AlGaB2N4 (Amm2)

This crystal was built from AlB3N4 (Amm2; itself made from BN by substitution) by replacing 33.3% of the B by Ga in an ordered pattern.

How was it computed?
We optimised the atoms and lattice with plane-wave PBEsol in VASP, keeping the symmetry. We then ran G0W0@PBE (VASP) on the result. For comparison we relaxed it with the machine-learned potential PET-MAD-S 1.6+D3(BJ).

Computing times, on virtual CPUs of a shared server
Method | k-points | One run
PBEsol (VASP) | 10×6×6 | not given
r2SCAN+D3(BJ) (GPAW) | 10×6×6 | 2.5 min on 4 CPUs
HSE06@PBE (GPAW) | 6×3×3 | 54 s on 2 CPUs
G0W0@PBE (VASP) | 5×3×3 | not given
PET-MAD-S 1.6+D3(BJ) | n/a | under 1 s on 1 CPU
One run is the wall time to compute the 8-atom cell from scratch, at fixed geometry with those k-points, plus any analysis of its bands, orbitals and charges, which differs between methods.

The G0W0@PBE k-mesh misses a band edge, which was reached by a step of 0.78 eV along the PBEsol bands.

Where are the atoms?
data_AlGaB2N4
_symmetry_space_group_name_H-M 'Amm2'
_symmetry_Int_Tables_number 38
_cell_length_a 2.805
_cell_length_b 5.604
_cell_length_c 8.353
_cell_angle_alpha 90
_cell_angle_beta 90
_cell_angle_gamma 90
loop_
_atom_site_label
_atom_site_fract_x
_atom_site_fract_y
_atom_site_fract_z
Ga1 0 0 0.9994
B1 0.5 0.2486 0.25
N1 0.5 0 0.1507
N2 0 0.2453 0.352
N3 0.5 0 0.6453
Al1 0 0 0.5007

What does the calculation predict?
Property | Method and value
Band gap (eV) | PBEsol gives 2.99, G0W0@PBE gives 4.40
Formation energy (eV/atom) | PBEsol gives −0.893, PET-MAD-S 1.6+D3(BJ) gives −0.959
Volume per atom (Å³) | PBEsol gives 8.21, PET-MAD-S 1.6+D3(BJ) gives 8.13
Mean static permittivity | PBEsol gives 10.4

In PBEsol the gap is indirect; the valence edge is mainly N p.

What is known of its stability?
At 0 K, PBEsol finds no imaginary vibration at the zone centre. Its PBEsol energy of mixing from AlB3N4 and AlGa3N4 in the Amm2 structure is +125 meV/atom.